Relaxed structures: VPt3

Hydrostatic pressure was applied to VPt3. The atoms and the lattice relaxed at each pressure.

VPt3 (Pm-3m), at 1.5 GPa, spin-polarized, relaxed in PBEsol (VASP):
{"group": "Pm-3m", "cell": {"a": 3.861}, "sites": [["Pt", "3c", 0, 0.5, 0.5], ["V", "1a", 0, 0, 0]]}

VPt3 (Pm-3m), at 1.5 GPa, spin-polarized, relaxed in r2SCAN (GPAW):
{"group": "Pm-3m", "cell": {"a": 3.901}, "sites": [["Pt", "3c", 0, 0.5, 0.5], ["V", "1a", 0, 0, 0]]}

VPt3 (Pm-3m), at 3 GPa, spin-polarized, relaxed in PBEsol (VASP):
{"group": "Pm-3m", "cell": {"a": 3.855}, "sites": [["Pt", "3c", 0, 0.5, 0.5], ["V", "1a", 0, 0, 0]]}

VPt3 (Pm-3m), at 3 GPa, spin-polarized, relaxed in r2SCAN (GPAW):
{"group": "Pm-3m", "cell": {"a": 3.894}, "sites": [["Pt", "3c", 0, 0.5, 0.5], ["V", "1a", 0, 0, 0]]}

VPt3 (Pm-3m), at 6 GPa, spin-polarized, relaxed in PBEsol (VASP):
{"group": "Pm-3m", "cell": {"a": 3.842}, "sites": [["Pt", "3c", 0, 0.5, 0.5], ["V", "1a", 0, 0, 0]]}

VPt3 (Pm-3m), at 6 GPa, spin-polarized, relaxed in r2SCAN (GPAW):
{"group": "Pm-3m", "cell": {"a": 3.879}, "sites": [["Pt", "3c", 0, 0.5, 0.5], ["V", "1a", 0, 0, 0]]}
